Orthorhombic MnInSi from first principles

This crystal was derived from MnAlSi (Pnma) by replacing Al by In.

How was it computed?
The geometry is from HSE06 (our DFT code, 420 eV cutoff) under symmetry constraints. Values from r2SCAN (our DFT code) and the machine-learned potential MACE-MPA-0 follow a separate relaxation.

Computing times, on virtual CPUs of a shared AMD EPYC server
Method | k-points | One run
HSE06 (our DFT code) | 4×9×3 | 2.2 min on 4 CPUs
HSE06 (VASP) | 3×6×2 | not given
r2SCAN (our DFT code) | 4×9×3 | 81 s on 1 CPU
r2SCAN+rVV10 (our DFT code) | 4×9×3 | 48 s on 1 CPU
TASK (GPAW) | 4×9×3 | not given
MACE-MPA-0 | n/a | under 1 s on 1 CPU
One run is the wall time to compute the 12-atom cell from scratch, at fixed geometry with those k-points, plus any analysis of its bands, orbitals and charges, which differs between methods. Semilocal runs correct the energies, forces and stresses of HSE06 (VASP) for a coarse k-mesh, and a single run's time leaves them out.

A machine-learned potential finds that this structure, once disturbed, distorts and gains at least 170 meV per atom. The properties listed below are for a state with no moment on Mn. The formation energy's elemental references include antiferromagnetic fcc Mn.

Where are the atoms?
The crystal is orthorhombic, Pnma (No. 62), with a = 6.623 Å, b = 3.238 Å, c = 8.141 Å. Its sites are In 4c (0.139, 1/4, 0.420); Si 4c (0.097, 1/4, 0.097); Mn 4c (0.109, 1/4, 0.767).

What does the calculation predict?
Property | Method and value
Band gap (eV) | HSE06 gives 1.22, r2SCAN gives 0.57
Formation energy (eV/atom) | HSE06 gives 0.831, r2SCAN gives 0.395, MACE-MPA-0 gives 0.225
Volume per atom (Å³) | HSE06 gives 14.55, r2SCAN gives 14.96, MACE-MPA-0 gives 16.79
Highest TO phonon at Γ (cm⁻¹) | MACE-MPA-0 gives 328

In HSE06 the gap is indirect. Local-orbital LDA in the program SIESTA disagrees on the band gap, giving 0.11 eV. PBEsol in our DFT code disagrees on the band gap, giving 0.24 eV. The hybrid HSEsol in our DFT code has no result, as its electronic state failed the program's own checks.

What is known of its stability?
At 0 K, PBEsol in our DFT code finds it unstable, with imaginary vibration at the zone centre (down to 54i cm⁻¹). In HSE06 it is unstable against its elements.